Computed properties of HfTi3Ga2N2 (P3m1)

This crystal was built from HfV3Ga2N2 (P3m1) by replacing V by Ti.

Our DFT code relaxed the cell in r2SCAN, with our DFT code's soft PAW datasets, plane waves to 500 eV, Gaussian smearing of 0.1 eV. A copy was also relaxed with PBEsol (our DFT code) and the machine-learned potential SevenNet-0.

Computing times, on virtual CPUs of a shared AMD EPYC server
Method | k-points | One run
r2SCAN (our DFT code) | 14×14×3 | 73 s on 1 CPU
PBEsol (our DFT code) | 14×14×3 | 54 s on 1 CPU
r2SCAN+rVV10 (VASP) | 14×14×3 | not given
HSE06 (our DFT code) | 11×11×3 | 2.4 min on 6 CPUs
SevenNet-0 | n/a | under 1 s on 1 CPU
PBEsol+DMFT (w2dynamics) | 14×14×4 | not given
One run is the wall time to compute the 8-atom cell from scratch, at fixed geometry with those k-points, plus any analysis of its bands, orbitals and charges, which differs between methods. DMFT's k-points and times are for primitive cells, which can have fewer atoms, and one run covers its bands and all the iterations of its loop.

The resistivity is only the part that phonons cause in a perfect, ordered crystal, by the Boltzmann equation with harmonic phonons and no thermal expansion. In tests, half of 74 compounds measured 1.1 to 2 times r2SCAN's value, or 1.2 to 2.1 times PBEsol's, in part from their defects. A quarter measured more, carbides often several times as much, and a few about a third less than was computed. Spin-orbit coupling is left out, and can matter with Hf: in tests with Ta, W, Re, Ir and Pt, leaving it out put the resistivity 4 to 36% low. The mean over directions is the inverse of the mean conductivity, and is near a polycrystal's value.

Method | Formation energy (eV/atom) | Volume per atom (Å³) | Resistivity from phonons at 300 K (mean over directions), in μΩ cm | Bulk modulus (GPa)
r2SCAN | −1.283 | 13.55 | 26.8 | n/a
PBEsol | −1.294 | 13.31 | 26.2 | 169
SevenNet-0 | −1.235 | 13.88 | n/a | 153

It has no band gap in r2SCAN, and the states at the Fermi level are mainly Ti d. It has none in HSE06 either. Dynamical mean-field theory (PBEsol+DMFT in w2dynamics; U = 4.6 eV and J = 0.57 eV on Ti d; a static U of 6 eV on N p) describes the paramagnet at 600 K. Such results depend on U and J, and some true Mott insulators stay metals. The paramagnet is a Fermi liquid. It has a mass enhancement of 1.1 and no large unscreened d moment.

At 0 K, r2SCAN finds no imaginary vibration in a supercell of 400 atoms.

The crystal is trigonal (P3m1). Its primitive cell in POSCAR format:
HfTi3Ga2N2
1.0
3.0556 0 0
-1.5278 2.6462 0
0 0 13.4046
N Ti Ga Hf
2 3 2 1
Direct
0.6667 0.3333 0.415
0.6667 0.3333 0.9013
0 0 0.331
0.3333 0.6667 0.4992
0.3333 0.6667 0.8183
0 0 0.6588
0.3333 0.6667 0.1719
0 0 0.0018